Relaxed structures: Ti12BCSi4

Biaxial strain was applied to Ti12BCSi4 in the (0001) plane. Positive strain is tensile. The atoms and the rest of the lattice relaxed, so that the only stress is the imposed one.

Ti12BCSi4 (P-62m), -1.6% biaxial strain in the (0001) plane, relaxed in PBE (Quantum ESPRESSO):
{"group": "P-62m", "cell": {"a": 6.65, "c": 6.66}, "sites": [["B", "1a", 0, 0, 0], ["C", "1b", 0, 0, 0.5], ["Si", "4h", "1/3", "2/3", 0.2485], ["Ti", "3f", 0, 0.6024, 0], ["Ti", "3g", 0, 0.6003, 0.5], ["Ti", "6i", 0, 0.237, 0.2553]]}

Ti12BCSi4 (P-62m), -0.8% biaxial strain in the (0001) plane, relaxed in PBE (Quantum ESPRESSO):
{"group": "P-62m", "cell": {"a": 6.704, "c": 6.619}, "sites": [["B", "1b", 0, 0, 0.5], ["C", "1a", 0, 0, 0], ["Si", "4h", "1/3", "2/3", 0.2516], ["Ti", "3f", 0, 0.6, 0], ["Ti", "3g", 0, 0.6026, 0.5], ["Ti", "6i", 0, 0.2371, 0.2447]]}

Ti12BCSi4 (P-62m), +0.8% biaxial strain in the (0001) plane, relaxed in PBE (Quantum ESPRESSO):
{"group": "P-62m", "cell": {"a": 6.812, "c": 6.54}, "sites": [["B", "1b", 0, 0, 0.5], ["C", "1a", 0, 0, 0], ["Si", "4h", "1/3", "2/3", 0.2519], ["Ti", "3f", 0, 0.5992, 0], ["Ti", "3g", 0, 0.6029, 0.5], ["Ti", "6i", 0, 0.2372, 0.2448]]}

Ti12BCSi4 (P-62m), +1.6% biaxial strain in the (0001) plane, relaxed in PBE (Quantum ESPRESSO):
{"group": "P-62m", "cell": {"a": 6.866, "c": 6.499}, "sites": [["B", "1b", 0, 0, 0.5], ["C", "1a", 0, 0, 0], ["Si", "4h", "1/3", "2/3", 0.252], ["Ti", "3f", 0, 0.5987, 0], ["Ti", "3g", 0, 0.6031, 0.5], ["Ti", "6i", 0, 0.2371, 0.2447]]}

Ti12BCSi4 (P-62m), +1.6% biaxial strain in the (0001) plane, other dimensions held, relaxed in PBE (Quantum ESPRESSO):
{"group": "P-62m", "cell": {"a": 6.866, "c": 6.58}, "sites": [["B", "1b", 0, 0, 0.5], ["C", "1a", 0, 0, 0], ["Si", "4h", "1/3", "2/3", 0.252], ["Ti", "3f", 0, 0.599, 0], ["Ti", "3g", 0, 0.6031, 0.5], ["Ti", "6i", 0, 0.2366, 0.2446]]}
